Relaxed structures: MnFe3Ni12

The amount of Co in MnFe3Ni12 was varied, by putting it in place of one Ni atom (site 2 of 5) in cells of 32 and 16 atoms. In each cell the atoms and the lattice relaxed.

Co substituting for Ni (site 2 of 5) in MnFe3Ni12 (P4/mmm), 4.17% Co, spin-polarized, relaxed in PBEsol:
{"group": "I4/mmm", "cell": {"a": 4.932, "c": 28.041}, "sites": [["Co", "2a", 0, 0, 0], ["Fe", "4d", 0, 0.5, 0.25], ["Fe", "8g", 0, 0.5, 0.1252], ["Mn", "4c", 0, 0.5, 0], ["Ni", "2b", 0, 0, 0.5], ["Ni", "4e", 0, 0, 0.1258], ["Ni", "4e", 0, 0, 0.25], ["Ni", "4e", 0, 0, 0.3741], ["Ni", "16m", 0.2498, 0.2498, 0.4364], ["Ni", "16m", 0.25, 0.25, 0.1878]]}

Co substituting for Ni (site 2 of 5) in MnFe3Ni12 (P4/mmm), 8.33% Co, spin-polarized, relaxed in PBEsol:
{"group": "P4/mmm", "cell": {"a": 3.481, "c": 14.048}, "sites": [["Co", "1c", 0.5, 0.5, 0], ["Fe", "1b", 0, 0, 0.5], ["Fe", "2g", 0, 0, 0.2501], ["Mn", "1a", 0, 0, 0], ["Ni", "1d", 0.5, 0.5, 0.5], ["Ni", "2h", 0.5, 0.5, 0.2521], ["Ni", "4i", 0, 0.5, 0.1272], ["Ni", "4i", 0, 0.5, 0.3757]]}
